Relaxed structures: Ta2CS2

In Ta2CS2, a fraction x of the S atoms was replaced by Se. Every composition used one cell of 10 atoms with 4 of these sites, and the atoms and the lattice relaxed.

Ta2CS2 (C2/m), relaxed in r2SCAN+D3(BJ):
{"group": "C2/m", "cell": {"a": 5.672, "b": 3.27, "c": 8.759, "beta": 102.57}, "sites": [["C", "2a", 0, 0, 0], ["S", "4i", 0.2246, 0, 0.6744], ["Ta", "4i", 0.1206, 0.5, 0.8619]]}

Ta2CS2 (C2/m), relaxed in rVV10:
{"group": "C2/m", "cell": {"a": 5.741, "b": 3.311, "c": 8.825, "beta": 102.61}, "sites": [["C", "2a", 0, 0, 0], ["S", "4i", 0.2238, 0, 0.6724], ["Ta", "4i", 0.1205, 0.5, 0.8617]]}

Ta2CS2 (C2/m), relaxed in HSE06+D3(BJ):
{"group": "C2/m", "cell": {"a": 5.605, "b": 3.231, "c": 8.47, "beta": 102.84}, "sites": [["C", "2a", 0, 0, 0], ["S", "4i", 0.221, 0, 0.6635], ["Ta", "4i", 0.1191, 0.5, 0.8573]]}

Ta4C2SeS3 (Pm), relaxed in rVV10:
{"group": "Pm", "cell": {"a": 5.761, "b": 3.32, "c": 8.982, "beta": 102.43}, "sites": [["C", "1a", 0.9988, 0, 0.9979], ["C", "1b", 0.5003, 0.5, 0.9992], ["S", "1a", 0.226, 0, 0.6766], ["S", "1b", 0.2735, 0.5, 0.3188], ["S", "1b", 0.7248, 0.5, 0.678], ["Se", "1a", 0.7793, 0, 0.3395], ["Ta", "1a", 0.3755, 0, 0.1323], ["Ta", "1a", 0.62, 0, 0.8633], ["Ta", "1b", 0.1217, 0.5, 0.862], ["Ta", "1b", 0.88, 0.5, 0.1325]]}

Ta4C2SeS3 (Pm), relaxed in HSE06+D3(BJ):
{"group": "Pm", "cell": {"a": 5.622, "b": 3.241, "c": 8.604, "beta": 102.62}, "sites": [["C", "1a", 0.9989, 0, 0.9979], ["C", "1b", 0.5002, 0.5, 0.9992], ["S", "1a", 0.2235, 0, 0.6672], ["S", "1b", 0.2766, 0.5, 0.3287], ["S", "1b", 0.7217, 0.5, 0.6685], ["Se", "1a", 0.7817, 0, 0.3476], ["Ta", "1a", 0.3769, 0, 0.1371], ["Ta", "1a", 0.619, 0, 0.8589], ["Ta", "1b", 0.1203, 0.5, 0.8575], ["Ta", "1b", 0.8812, 0.5, 0.1374]]}

Ta2CSeS (P2/m), relaxed in rVV10:
{"group": "P2/m", "cell": {"a": 5.78, "b": 3.332, "c": 9.081, "beta": 101.01}, "sites": [["C", "1a", 0, 0, 0], ["C", "1e", 0.5, 0.5, 0], ["S", "2n", 0.2616, 0.5, 0.314], ["Se", "2m", 0.2345, 0, 0.6642], ["Ta", "2m", 0.3712, 0, 0.131], ["Ta", "2n", 0.1257, 0.5, 0.8673]]}

Ta2CSeS (P2/m), relaxed in HSE06+D3(BJ):
{"group": "P2/m", "cell": {"a": 5.638, "b": 3.25, "c": 8.708, "beta": 101.7}, "sites": [["C", "1a", 0, 0, 0], ["C", "1e", 0.5, 0.5, 0], ["S", "2n", 0.269, 0.5, 0.3239], ["Se", "2m", 0.228, 0, 0.6559], ["Ta", "2m", 0.3742, 0, 0.1357], ["Ta", "2n", 0.1223, 0.5, 0.8625]]}

Ta4C2Se3S (Pm), relaxed in rVV10:
{"group": "Pm", "cell": {"a": 5.802, "b": 3.347, "c": 9.245, "beta": 102.11}, "sites": [["C", "1a", 0.9999, 0, 0.0006], ["C", "1b", 0.501, 0.5, 0.002], ["S", "1b", 0.2709, 0.5, 0.3113], ["Se", "1a", 0.2247, 0, 0.6719], ["Se", "1a", 0.7766, 0, 0.3307], ["Se", "1b", 0.723, 0.5, 0.6732], ["Ta", "1a", 0.3744, 0, 0.1314], ["Ta", "1a", 0.6243, 0, 0.8744], ["Ta", "1b", 0.1254, 0.5, 0.8727], ["Ta", "1b", 0.8797, 0.5, 0.1317]]}

Ta4C2Se3S (Pm), relaxed in HSE06+D3(BJ):
{"group": "Pm", "cell": {"a": 5.655, "b": 3.261, "c": 8.845, "beta": 102.32}, "sites": [["C", "1a", 0, 0, 0.0007], ["C", "1b", 0.5009, 0.5, 0.002], ["S", "1b", 0.2741, 0.5, 0.3214], ["Se", "1a", 0.2224, 0, 0.6629], ["Se", "1a", 0.7792, 0, 0.3393], ["Se", "1b", 0.72, 0.5, 0.6642], ["Ta", "1a", 0.3759, 0, 0.1361], ["Ta", "1a", 0.6229, 0, 0.8694], ["Ta", "1b", 0.1236, 0.5, 0.8677], ["Ta", "1b", 0.8811, 0.5, 0.1363]]}

Ta2CSe2 (C2/m), relaxed in r2SCAN+D3(BJ):
{"group": "C2/m", "cell": {"a": 5.754, "b": 3.319, "c": 9.254, "beta": 102.03}, "sites": [["C", "2a", 0, 0, 0], ["Se", "4i", 0.2254, 0, 0.678], ["Ta", "4i", 0.1247, 0.5, 0.8731]]}

Ta2CSe2 (C2/m), relaxed in rVV10:
{"group": "C2/m", "cell": {"a": 5.828, "b": 3.362, "c": 9.35, "beta": 102.01}, "sites": [["C", "2a", 0, 0, 0], ["Se", "4i", 0.2251, 0, 0.676], ["Ta", "4i", 0.1249, 0.5, 0.8734]]}

Ta2CSe2 (C2/m), relaxed in HSE06+D3(BJ):
{"group": "C2/m", "cell": {"a": 5.675, "b": 3.274, "c": 8.941, "beta": 102.25}, "sites": [["C", "2a", 0, 0, 0], ["Se", "4i", 0.2219, 0, 0.6667], ["Ta", "4i", 0.1233, 0.5, 0.8685]]}
